Relaxed structures: MgS

One point defect at a time was put into MgS: Mg vacancy; S interstitial; Li interstitial. The perfect cell has 54 atoms. Its lattice was held, and the atoms relaxed.

A neutral Mg vacancy in MgS (F-43m), 54-atom cell, spin-polarized, relaxed in r2SCAN:
{"group": "F-43m", "cell": {"a": 16.986}, "sites": [["Mg", "16e", 0.1665, 0.1665, 0.3335], ["Mg", "16e", 0.1668, 0.1668, 0.6668], ["Mg", "24f", 0, 0, 0.3334], ["Mg", "48h", 0.0014, 0.1667, 0.8333], ["S", "4d", 0.25, 0.25, 0.75], ["S", "16e", 0.0833, 0.0833, 0.4167], ["S", "16e", 0.087, 0.087, 0.087], ["S", "24g", 0.0833, 0.25, 0.25], ["S", "48h", 0.0835, 0.0835, 0.7494]]}

A neutral Mg vacancy in MgS (F-43m), 54-atom cell, spin-polarized, relaxed in PBEsol:
{"group": "F-43m", "cell": {"a": 16.956}, "sites": [["Mg", "16e", 0.1665, 0.1665, 0.3335], ["Mg", "16e", 0.1668, 0.1668, 0.6668], ["Mg", "24f", 0, 0, 0.3333], ["Mg", "48h", 0.0013, 0.1665, 0.8335], ["S", "4d", 0.25, 0.25, 0.75], ["S", "16e", 0.0833, 0.0833, 0.4167], ["S", "16e", 0.0864, 0.0864, 0.0864], ["S", "24g", 0.0833, 0.25, 0.25], ["S", "48h", 0.0835, 0.0835, 0.7494]]}

A neutral S interstitial in MgS (F-43m), 54-atom cell, relaxed in r2SCAN:
{"group": "Imm2", "cell": {"a": 12.011, "b": 12.011, "c": 16.986}, "sites": [["Mg", "2b", 0, 0.5, 0.0018], ["Mg", "2b", 0, 0.5, 0.3356], ["Mg", "2b", 0, 0.5, 0.6662], ["Mg", "4c", 0.1657, 0, 0.83], ["Mg", "4c", 0.1673, 0, 0.1712], ["Mg", "4c", 0.1679, 0, 0.4994], ["Mg", "4d", 0, 0.1675, 0.6636], ["Mg", "4d", 0, 0.1678, 0.3351], ["Mg", "4d", 0, 0.1933, 0.0178], ["Mg", "8e", 0.1658, 0.3312, 0.8328], ["Mg", "8e", 0.1667, 0.3354, 0.1685], ["Mg", "8e", 0.1684, 0.334, 0.4998], ["S", "2a", 0, 0, 0.253], ["S", "2a", 0, 0, 0.581], ["S", "4c", 0.1648, 0.5, 0.7513], ["S", "4c", 0.166, 0.5, 0.0838], ["S", "4c", 0.17, 0.5, 0.4161], ["S", "4d", 0, 0.0875, 0.9008], ["S", "4d", 0, 0.3342, 0.2513], ["S", "4d", 0, 0.335, 0.5812], ["S", "4d", 0, 0.3406, 0.9172], ["S", "8e", 0.1671, 0.1676, 0.7461], ["S", "8e", 0.1682, 0.1675, 0.4168], ["S", "8e", 0.1702, 0.167, 0.0887]]}

A neutral S interstitial in MgS (F-43m), 54-atom cell, relaxed in PBEsol:
{"group": "Imm2", "cell": {"a": 11.989, "b": 11.989, "c": 16.956}, "sites": [["Mg", "2b", 0, 0.5, 0.001], ["Mg", "2b", 0, 0.5, 0.3355], ["Mg", "2b", 0, 0.5, 0.6665], ["Mg", "4c", 0.1659, 0, 0.8298], ["Mg", "4c", 0.1678, 0, 0.1722], ["Mg", "4c", 0.1679, 0, 0.499], ["Mg", "4d", 0, 0.1674, 0.6634], ["Mg", "4d", 0, 0.1682, 0.3351], ["Mg", "4d", 0, 0.1919, 0.0186], ["Mg", "8e", 0.1657, 0.3303, 0.8329], ["Mg", "8e", 0.1666, 0.3356, 0.1682], ["Mg", "8e", 0.1683, 0.3342, 0.4998], ["S", "2a", 0, 0, 0.2534], ["S", "2a", 0, 0, 0.5807], ["S", "4c", 0.1642, 0.5, 0.7522], ["S", "4c", 0.1659, 0.5, 0.0832], ["S", "4c", 0.1699, 0.5, 0.416], ["S", "4d", 0, 0.0886, 0.8999], ["S", "4d", 0, 0.3343, 0.2511], ["S", "4d", 0, 0.3352, 0.5813], ["S", "4d", 0, 0.3389, 0.9173], ["S", "8e", 0.167, 0.1672, 0.7458], ["S", "8e", 0.1682, 0.1678, 0.4168], ["S", "8e", 0.1709, 0.1665, 0.0892]]}

A neutral Li interstitial in MgS (F-43m), 54-atom cell, relaxed in r2SCAN:
{"group": "F-43m", "cell": {"a": 16.986}, "sites": [["Li", "4a", 0, 0, 0], ["Mg", "4b", 0, 0, 0.5], ["Mg", "16e", 0.1669, 0.1669, 0.8331], ["Mg", "16e", 0.1671, 0.1671, 0.1671], ["Mg", "24f", 0, 0, 0.1735], ["Mg", "48h", 0.0004, 0.1665, 0.6665], ["S", "4c", 0.25, 0.25, 0.25], ["S", "16e", 0.0811, 0.0811, 0.9189], ["S", "16e", 0.0833, 0.0833, 0.5833], ["S", "24g", 0.0833, 0.25, 0.75], ["S", "48h", 0.0842, 0.0842, 0.2509]]}

A neutral Li interstitial in MgS (F-43m), 54-atom cell, relaxed in PBEsol:
{"group": "F-43m", "cell": {"a": 16.956}, "sites": [["Li", "4a", 0, 0, 0], ["Mg", "4b", 0, 0, 0.5], ["Mg", "16e", 0.1668, 0.1668, 0.8332], ["Mg", "16e", 0.167, 0.167, 0.167], ["Mg", "24f", 0, 0, 0.1736], ["Mg", "48h", 0.0005, 0.1665, 0.6665], ["S", "4c", 0.25, 0.25, 0.25], ["S", "16e", 0.0811, 0.0811, 0.9189], ["S", "16e", 0.0833, 0.0833, 0.5833], ["S", "24g", 0.0834, 0.25, 0.75], ["S", "48h", 0.0843, 0.0843, 0.2509]]}
